Trigonal Sr2SbBr from first principles

The starting structure is a calculated one, made by putting other elements into a structure from the Materials Project or the Crystallography Open Database and relaxing it with the learned potential PET-OMat.

Method
The geometry is from HSE06 (VASP, 450 eV cutoff) under symmetry constraints. Values from r2SCAN (VASP) and the machine-learned potential PET-MAD-S 1.6 follow a separate relaxation.

Computing times, on virtual CPUs of a shared Intel Xeon server
Method | k-points | One run
HSE06 (VASP) | 3×3×3 | 2.7 min on 1 CPU
r2SCAN (VASP) | 7×7×7 | 2.3 min on 1 CPU
LAK (VASP) | 7×7×7 | 3.2 min on 1 CPU
HSE12 (VASP) | 3×3×3 | 2.2 min on 1 CPU
PET-MAD-S 1.6 | n/a | under 1 s on 1 CPU
One run is the wall time to compute the 4-atom cell from scratch, at fixed geometry with those k-points, plus any analysis of its bands, orbitals and charges, which differs between methods. Semilocal runs correct the energies, forces and stresses of HSE06 (VASP) and HSE12 (VASP) for a coarse k-mesh, and a single run's time leaves them out.

Spin-orbit coupling is left out of the properties listed below, though the crystal holds Sb. The formation energy's elemental references include the Br2 molecule. The HSE06 k-mesh is coarse, which can put its gap about 0.05 eV off.

Properties
Property | HSE06 | r2SCAN | PET-MAD-S 1.6
Band gap (eV) | 1.65 | 1.39 | n/a
Formation energy (eV/atom) | −1.629 | −1.751 | −1.775
Volume per atom (Å³) | 37.31 | 37.08 | 36.81
Bulk modulus (GPa) | n/a | n/a | 26
Harmonic-mean hole mass (m_e) | n/a | 0.55 | n/a
Shear modulus (GPa) | n/a | n/a | 17

In HSE06 the gap is direct; the valence edge is mainly Sb p. LDA in the program GPAW disagrees on the band gap, giving 0.81 eV. Local-orbital PBEsol in the program GPAW disagrees on the band gap, giving 0.92 eV.

Stability
At 0 K, PBEsol in the program VASP finds no imaginary vibration at the zone centre.

Structure
The crystal is trigonal, R-3m (No. 166, hexagonal axes), with a = 4.803 Å, c = 22.407 Å. Its sites are Br 3b (0, 0, 1/2); Sr 6c (0, 0, 0.2586); Sb 3a (0, 0, 0). Sr has 3 Br at 3.45 and 3 Sb at 3.24 Å.